Crystal record: TiWC (I41md)

TiWC was derived from TiVC (I41md; itself made from Ti2C by substitution) by replacing V by W.

r2SCAN: meta-GGA DFT (our DFT code), gave the structure
HSE06: hybrid DFT (our DFT code), relaxed for itself

Computing times, on virtual CPUs of a shared AMD EPYC server
Method | k-points | One run
r2SCAN (our DFT code) | 7×7×7 | 77 s on 1 CPU
r2SCAN-L (VASP) | 7×7×7 | not given
r2SCAN+SOC (our DFT code) | 7×7×7 | 95 s on 2 CPUs
HSE06 (our DFT code) | 7×7×7 | 67 s on 8 CPUs
One run is the wall time to compute the 12-atom cell from scratch, at fixed geometry with those k-points, plus any analysis of its bands, orbitals and charges, which differs between methods.

The formation energy's elemental references include diamond-cubic C. The resistivity is only the part that phonons cause in a perfect, ordered crystal, by the Boltzmann equation with harmonic phonons and no thermal expansion. In tests, half of 74 compounds measured 1.1 to 2 times r2SCAN's value, or 1.2 to 2.1 times PBEsol's, in part from their defects. A quarter measured more, carbides often several times as much, and a few about a third less than was computed. Spin-orbit coupling is left out, and can matter with W: in tests with Ta, W, Re, Ir and Pt, leaving it out put the resistivity 4 to 36% low. The mean over directions is the inverse of the mean conductivity, and is near a polycrystal's value. HSE06 tends to make a metal's bands too wide and its moments too large, so a GGA is often nearer to measurement.

Method | Formation energy (eV/atom) | Volume per atom (Å³) | Resistivity from phonons at 300 K (mean over directions), in μΩ cm
r2SCAN | −0.480 | 12.49 | 32.2
HSE06 | −0.479 | 12.33 | n/a

It has no band gap in r2SCAN, and the states at the Fermi level are mainly Ti d and W d. It has none in HSE06 either.

At 0 K, r2SCAN finds no imaginary vibration in a supercell of 96 atoms.

The crystal is tetragonal (I41md). Its primitive cell in extended XYZ format, in Å:
12
Lattice="-3.1298 3.1298 3.8244 3.1298 -3.1298 3.8244 3.1298 3.1298 -3.8244" pbc="T T T"
C 1.553 0 4.788
C 1.577 3.13 0.964
C 3.13 -1.553 2.876
C 3.13 1.553 2.876
Ti 0 4.563 1.104
Ti 1.697 3.13 3.017
Ti -1.697 3.13 3.017
Ti 0 1.697 1.104
W 1.66 0 2.713
W 1.47 3.13 -1.112
W 0 1.47 4.625
W 3.13 1.66 0.8